Relaxed structures: Na3Ca2BiO6

One point defect at a time was put into Na3Ca2BiO6: Ca vacancy; Ca interstitial. The perfect cell has 24 atoms. Its lattice was held, and the atoms relaxed.

Na3Ca2BiO6 (Fddd), relaxed in r2SCAN (VASP):
{"group": "Fddd", "origin": 2, "cell": {"a": 6.698, "b": 9.605, "c": 19.967}, "sites": [["Bi", "8a", 0.125, 0.125, 0.125], ["Ca", "16g", 0.125, 0.125, 0.2944], ["Na", "8b", 0.125, 0.125, 0.625], ["Na", "16g", 0.125, 0.125, 0.4622], ["O", "16f", 0.125, 0.3477, 0.125], ["O", "32h", 0.1002, 0.3716, 0.2981]]}

Na3Ca2BiO6 (Fddd), relaxed in vdW-DF3-opt1 (Quantum ESPRESSO):
{"group": "Fddd", "origin": 2, "cell": {"a": 6.703, "b": 9.575, "c": 19.912}, "sites": [["Bi", "8a", 0.125, 0.125, 0.125], ["Ca", "16g", 0.125, 0.125, 0.2945], ["Na", "8b", 0.125, 0.125, 0.625], ["Na", "16g", 0.125, 0.125, 0.4623], ["O", "16f", 0.125, 0.3499, 0.125], ["O", "32h", 0.1004, 0.3707, 0.2973]]}

Na3Ca2BiO6 (Fddd), relaxed in WC (SIESTA):
{"group": "Fddd", "origin": 2, "cell": {"a": 6.747, "b": 9.631, "c": 20.004}, "sites": [["Bi", "8a", 0.125, 0.125, 0.125], ["Ca", "16g", 0.125, 0.125, 0.2943], ["Na", "8b", 0.125, 0.125, 0.625], ["Na", "16g", 0.125, 0.125, 0.4615], ["O", "16f", 0.125, 0.3513, 0.125], ["O", "32h", 0.1012, 0.3698, 0.2967]]}

A neutral Ca vacancy in Na3Ca2BiO6 (Fddd), 24-atom cell, spin-polarized, relaxed in r2SCAN (VASP):
23
Lattice="3.3488 4.8023 0 -3.3488 4.8023 0 3.3488 0 9.9835" pbc="T T T"
Na 0 4.802 0.074
O -1.868 4.634 1.489
O 1.868 4.971 1.489
Na 1.674 7.203 1.836
Na 0 4.802 3.188
Ca 3.349 4.802 3.348
O 0.072 2.356 3.56
O -0.072 7.249 3.56
Bi 1.674 2.401 4.938
O 1.676 0.264 4.96
O 1.672 4.539 4.96
Na 1.674 7.203 5.077
O 3.171 2.363 6.531
O 3.527 7.242 6.531
Ca 0 4.802 6.552
Na 3.349 4.802 6.693
Ca 1.674 2.401 8.311
O 1.522 4.804 8.423
O 5.176 4.801 8.423
Na 1.674 7.203 8.356
Bi 0 4.802 9.924
O 3.258 2.084 9.977
O 3.439 7.52 9.977

A neutral Ca vacancy in Na3Ca2BiO6 (Fddd), 24-atom cell, spin-polarized, relaxed in PBEsol (VASP):
23
Lattice="3.3542 4.802 0 -3.3542 4.802 0 3.3542 0 9.9616" pbc="T T T"
Na 0 4.802 0.087
O -1.873 4.662 1.511
O 1.873 4.942 1.511
Na 1.677 7.203 1.777
Na 0 4.802 3.152
Ca 3.354 4.802 3.324
O 0.065 2.349 3.562
O -0.065 7.255 3.562
Bi 1.677 2.401 4.926
O 1.679 0.266 4.958
O 1.676 4.536 4.958
Na 1.677 7.203 5.065
O 3.171 2.353 6.516
O 3.537 7.251 6.516
Ca 0 4.802 6.554
Na 3.354 4.802 6.692
Ca 1.677 2.401 8.293
O 1.508 4.779 8.401
O 5.201 4.825 8.401
Na 1.677 7.203 8.369
O 3.271 2.105 9.903
O 3.438 7.499 9.903
Bi 0 4.802 9.952

A neutral Ca vacancy in Na3Ca2BiO6 (Fddd), 24-atom cell, spin-polarized, relaxed in WC (SIESTA):
23
Lattice="3.3736 4.8153 0 -3.3736 4.8153 0 3.3736 0 10.002" pbc="T T T"
Na 0 4.815 0.08
O -1.873 4.68 1.54
O 1.873 4.951 1.54
Na 1.687 7.223 1.771
Na 0 4.815 3.182
Ca 3.374 4.815 3.343
O 0.045 2.348 3.566
O -0.045 7.282 3.566
Bi 1.687 2.408 4.949
O 1.69 0.237 4.979
O 1.684 4.578 4.979
Na 1.687 7.223 5.095
O 3.206 2.354 6.563
Ca 0 4.815 6.586
O 3.541 7.276 6.563
Na 3.374 4.815 6.715
Ca 1.687 2.408 8.314
O 1.53 4.789 8.413
O 5.217 4.841 8.413
Na 1.687 7.223 8.395
O 3.279 2.145 9.937
O 3.469 7.485 9.937
Bi 0 4.815 9.988

A neutral Ca interstitial in Na3Ca2BiO6 (Fddd), 24-atom cell, relaxed in r2SCAN (VASP):
25
Lattice="3.3488 4.8023 0 -3.3488 4.8023 0 3.3488 0 9.9835" pbc="T T T"
Bi -0.058 0.153 0.113
O -0.031 2.256 0.081
O -0.064 7.65 0.114
Na -0.032 5.057 0.157
O 1.776 4.927 1.643
O -1.853 4.982 1.616
Na 1.684 7.495 1.566
Ca 1.587 2.555 1.742
O -0.067 2.41 3.377
Na -0.362 4.605 3.41
Na 1.378 6.156 3.435
O -0.217 7.424 3.384
Ca 3.472 4.818 3.507
Bi 1.594 2.546 5.113
O 1.696 4.926 5.187
O 4.949 4.939 5.229
Na 1.672 7.447 5.445
O 3.215 2.582 6.832
Ca -0.026 4.981 6.752
Ca 3.3 4.961 6.896
O 3.369 7.333 6.893
Na 1.622 7.368 8.437
Ca 1.629 2.567 8.487
O 1.51 4.919 8.575
O 5.094 5.004 8.569

A neutral Ca interstitial in Na3Ca2BiO6 (Fddd), 24-atom cell, relaxed in PBEsol (VASP):
25
Lattice="3.3542 4.802 0 -3.3542 4.802 0 3.3542 0 9.9616" pbc="T T T"
Bi -0.059 0.155 0.11
O -0.025 2.26 0.077
O -0.062 7.648 0.108
Na -0.037 5.064 0.155
Na 1.693 7.505 1.545
O 1.78 4.911 1.64
O -1.86 4.995 1.62
Ca 1.596 2.553 1.743
O -0.051 2.388 3.369
Na -0.384 4.573 3.408
Na 1.368 6.151 3.429
O -0.221 7.442 3.373
Ca 3.479 4.82 3.504
Bi 1.599 2.547 5.106
O 1.704 4.921 5.192
O 4.95 4.944 5.228
Na 1.667 7.448 5.458
Ca -0.026 4.984 6.738
O 3.21 2.584 6.821
Ca 3.305 4.963 6.874
O 3.39 7.33 6.876
Na 1.628 7.371 8.422
Ca 1.635 2.569 8.46
O 1.511 4.909 8.54
O 5.105 5.017 8.532

A neutral Ca interstitial in Na3Ca2BiO6 (Fddd), 24-atom cell, relaxed in vdW-DF3-opt1 (Quantum ESPRESSO):
25
Lattice="3.3517 4.7877 0 -3.3517 4.7877 0 3.3517 0 9.9562" pbc="T T T"
Bi -0.061 0.156 0.109
O -0.028 2.272 0.078
O -0.065 7.609 0.106
Na -0.04 5.039 0.153
O 1.769 4.898 1.645
O -1.856 4.979 1.624
Na 1.683 7.474 1.553
Ca 1.593 2.546 1.739
O -0.051 2.386 3.364
Na -0.376 4.575 3.394
Na 1.373 6.132 3.434
O -0.218 7.417 3.362
Ca 3.48 4.805 3.504
Bi 1.598 2.54 5.102
O 1.708 4.916 5.196
O 4.949 4.922 5.223
Na 1.667 7.42 5.451
Ca -0.025 4.968 6.734
O 3.213 2.573 6.824
Ca 3.305 4.946 6.876
O 3.385 7.313 6.876
Na 1.626 7.347 8.415
Ca 1.633 2.561 8.458
O 1.516 4.898 8.53
O 5.093 4.999 8.521

A neutral Ca interstitial in Na3Ca2BiO6 (Fddd), 24-atom cell, relaxed in WC (SIESTA):
25
Lattice="3.3736 4.8153 0 -3.3736 4.8153 0 3.3736 0 10.002" pbc="T T T"
Bi -0.063 0.159 0.112
O -0.027 2.303 0.077
O -0.063 7.641 0.105
Na -0.039 5.056 0.151
Na 1.694 7.523 1.548
O -1.857 5.011 1.644
O 1.771 4.919 1.67
Ca 1.608 2.556 1.751
O -0.046 2.385 3.377
Na -0.375 4.579 3.426
O -0.218 7.471 3.369
Ca 3.498 4.835 3.514
Na 1.374 6.185 3.458
Bi 1.611 2.551 5.125
O 1.713 4.947 5.218
O 4.976 4.949 5.248
Na 1.678 7.469 5.497
Ca -0.027 4.999 6.768
O 3.232 2.59 6.859
Ca 3.323 4.976 6.891
O 3.412 7.354 6.905
Ca 1.643 2.577 8.49
O 5.12 5.037 8.543
Na 1.64 7.389 8.459
O 1.531 4.92 8.552
